Tetragonal V2RuSi2 from first principles

V2RuSi2 was modelled from Ti2RuSi2 (P4/mbm) by replacing Ti by V.

VASP relaxed the cell in r2SCAN, with PBE PAW potentials (Si, V_sv, Ru_pv), a 500 eV cutoff, Gaussian smearing of 0.1 eV. A copy was also relaxed with the machine-learned potential PET-OMat-S and SG4 (VASP).

Computing times, on virtual CPUs of a shared Intel Xeon server
Method | k-points | One run
r2SCAN (VASP) | 5×5×8 | not given
r2SCAN (GPAW) | 5×5×8 | 97 s on 8 CPUs
SG4 (VASP) | 5×5×8 | not given
PET-OMat-S | n/a | under 1 s on 1 CPU
One run is the wall time to compute the 10-atom cell from scratch, at fixed geometry with those k-points, plus any analysis of its bands, orbitals and charges, which differs between methods.

A machine-learned potential finds that this structure, once disturbed, distorts and gains at least 25 meV per atom. SG4 is a GGA for solids, built on the semiclassical atom's expansion to fourth order. The density of states is a broadened average over interpolated bands, and can be 20% or more from the value at the Fermi level itself.

Formation energy (eV/atom): r2SCAN gives −0.484, PET-OMat-S gives −0.453, SG4 gives −0.565
Volume per atom (Å³): r2SCAN gives 12.93, PET-OMat-S gives 13.26, SG4 gives 12.78
Bulk modulus (GPa): PET-OMat-S gives 184
Density of states within 0.4 eV of E_F (states/eV per atom): r2SCAN gives 0.89, SG4 gives 0.94

It has no band gap in r2SCAN, and the states at the Fermi level are mainly V d and Ru d.

At 0 K, PET-OMat-S finds it unstable, with imaginary vibration in a supercell of 20 atoms (down to 152i cm⁻¹).

{"space_group": "P4/mbm (No. 127)", "abc_angstrom": [6.303, 6.303, 3.255], "angles": [90, 90, 90], "sites": [["Si", "4h", 0.132, 0.368, 0.5], ["V", "4g", 0.3335, 0.1665, 0], ["Ru", "2b", 0, 0, 0.5]]}